Computed properties of Co3Au2AgSn6 (R-3)

Co3Au2AgSn6 was built from Ni3Au2AgSn6 (R-3; itself made from NiAuSn2 by substitution) by replacing Ni by Co.

r2SCAN: meta-GGA DFT, gave the structure
HSE06: hybrid DFT, relaxed for itself
PBEsol: plane-wave DFT, relaxed for itself
PET-OMat-S: machine-learned potential, relaxed for itself

Computing times, on virtual CPUs of a shared AMD EPYC server
Method | k-points | One run
r2SCAN | 6×6×6 | 1.9 min on 1 CPU
PBEsol | 6×6×6 | 65 s on 1 CPU
r2SCAN (second run) | 6×6×6 | 88 s on 1 CPU
HSE06 | 6×6×6 | 53 s on 12 CPUs
PET-OMat-S | n/a | under 1 s on 1 CPU
One run is the wall time to compute the 12-atom cell from scratch, at fixed geometry with those k-points, plus any analysis of its bands, orbitals and charges, which differs between methods.

The properties listed below are for a state with no moment on Co. HSE06 tends to make a metal's bands too wide and its moments too large, so a GGA is often nearer to measurement. The density of states is a broadened average over interpolated bands, and can be 20% or more from the value at the Fermi level itself.

{"space_group": "R-3 (No. 148, hexagonal axes)", "abc_angstrom": [7.086, 7.086, 16.031], "angles": [90, 90, 120], "sites": [["Co", "6c", 0, 0, 0.3336], ["Co", "3a", 0, 0, 0], ["Ag", "3b", 0, 0, 0.5], ["Sn", "18f", 0.3334, 0.0009, 0.266], ["Au", "6c", 0, 0, 0.1667]]}

Property | r2SCAN | HSE06 | PBEsol | PET-OMat-S
Formation energy (eV/atom) | 0.013 | 0.084 | −0.134 | −0.098
Volume per atom (Å³) | 19.36 | 19.20 | 19.00 | 19.98
Bulk modulus (GPa) | 109 | n/a | 114 | 87
Density of states within 0.4 eV of E_F (states/eV per atom) | 0.57 | 0.40 | 0.61 | n/a
Shear modulus (GPa) | 45 | n/a | 45 | 34
Debye temperature from elasticity (K) | 264 | n/a | 263 | 232
Highest phonon at Γ (cm⁻¹) | n/a | n/a | 234 | 213

It has no band gap in r2SCAN, and the states at the Fermi level are mainly Co d and Sn p. It has none in HSE06 either.

At 0 K, PBEsol finds no imaginary vibration at the zone centre.